Magnetic moments of Sr3CoSi2O8 (C2/c)

The starting structure is that of Ca3MgSi2O8 (C2/c), with Mg replaced by Co, and Ca replaced by Sr.

VASP relaxed the atoms and the lattice in PBE+U, with PBE PAW potentials (O, Si, Co, Sr_sv), a 520 eV cutoff, Gaussian smearing of 0.05 eV, U = 3.32 eV on Co d and 5×5×2 k-points along the computed cell's own vectors. r2SCAN was run once at that geometry, with no U, from the same starting spins. The spins are collinear and spin–orbit coupling is left out, so no moment has an orbital part. An atom's moment is the part within a sphere round it, so the atoms' moments needn't add up to the cell's. In a test, such moments on V to Ni lay typically 0.2 to 0.4 μB from measured ordered moments. In a test, a search of spin orders like the one below ended with antiparallel spins for three in four known antiferromagnets, and with parallel ones for seven in eight ferromagnets.

Computing times, on virtual CPUs of a shared Intel Xeon server
Method | k-points | Work | Runs | Total CPU time
PBE+U (VASP) | 5×5×2 | 1 cell of 28 atoms, relaxed | 3 | 6.9 h
r2SCAN (VASP) | 5×5×2 | 1 cell of 28 atoms, fixed geometry | 1 | 3.6 h
A total includes any relaxation, mostly from another method's geometry, and further runs for band edges, spin states, other properties or references, whose cells and meshes can differ.

The PBE+U formation energy is against the pure elements, each relaxed by the same method but with no U on Co. It includes the fitted corrections of Wang et al. (2021) that the Materials Project uses: −0.687 eV for each O and −1.638 eV for each Co. In a test on known compounds, such values lay typically 0.05 eV per atom from measured enthalpies, and over 0.18 in one case of ten. It doesn't show whether the crystal is stable against other compounds.

The crystal is monoclinic (C2/c). Its 28-atom cell in JSON:
{"lattice_angstrom": [[4.7805, -2.7618, 0.0441], [4.7805, 2.7618, 0.0441], [-0.3655, 0.0, 14.0578]], "species": ["O", "O", "O", "O", "O", "O", "O", "O", "O", "O", "O", "O", "O", "O", "O", "O", "Si", "Si", "Si", "Si", "Co", "Co", "Sr", "Sr", "Sr", "Sr", "Sr", "Sr"], "fractional": [[0.8432, 0.3034, 0.382], [0.6966, 0.1568, 0.118], [0.1568, 0.6966, 0.618], [0.3034, 0.8432, 0.882], [0.852, 0.7757, 0.419], [0.2243, 0.148, 0.081], [0.148, 0.2243, 0.581], [0.7757, 0.852, 0.919], [0.373, 0.7764, 0.4242], [0.2236, 0.627, 0.0758], [0.627, 0.2236, 0.5758], [0.7764, 0.373, 0.9242], [0.5948, 0.7487, 0.256], [0.2513, 0.4052, 0.244], [0.4052, 0.2513, 0.744], [0.7487, 0.5948, 0.756], [0.6731, 0.6452, 0.365], [0.3548, 0.3269, 0.135], [0.3269, 0.3548, 0.635], [0.6452, 0.6731, 0.865], [0.0, 0.0, 0.5], [0.0, 0.0, 0.0], [0.6921, 0.6547, 0.0887], [0.3453, 0.3079, 0.4113], [0.3079, 0.3453, 0.9113], [0.6547, 0.6921, 0.5887], [0.0598, 0.9402, 0.25], [0.9402, 0.0598, 0.75]]}

Spin moments in μB, in the same order of atoms:
PBE+U: 0.03 0.03 0.03 0.03 0.03 0.03 0.03 0.03 0.03 0.03 0.03 0.03 0.01 0.01 0.01 0.01 0.01 0.01 0.01 0.01 2.76 2.76 0.00 0.00 0.00 0.00 0.00 0.00
r2SCAN: 0.04 0.04 0.04 0.04 0.04 0.04 0.04 0.04 0.04 0.04 0.04 0.04 0.01 0.01 0.01 0.01 0.01 0.01 0.01 0.01 2.72 2.72 0.00 0.00 0.00 0.00 0.00 0.00

Net spin moment of the 28-atom cell: PBE+U gives 6.00 μB, r2SCAN gives 6.00 μB
Formation energy: PBE+U gives −3.105 eV/atom
Volume: PBE+U gives 13.26 Å³ per atom

In PBE+U the state given has parallel spins, and a gap at the computed k-points. Its spins started with sizes of 4 μB on Co. The crystal was first relaxed from a start with parallel spins, and one other pattern of signs was then tried at that geometry. The first state is the one given. The other had antiparallel spins that cancel, and lay within 1 meV per atom of Co of it, above or below. So small a difference leaves the true order open. The relaxation kept the symmetry of the atoms and their starting spins. Any distortions of under 0.02 Å were then averaged out.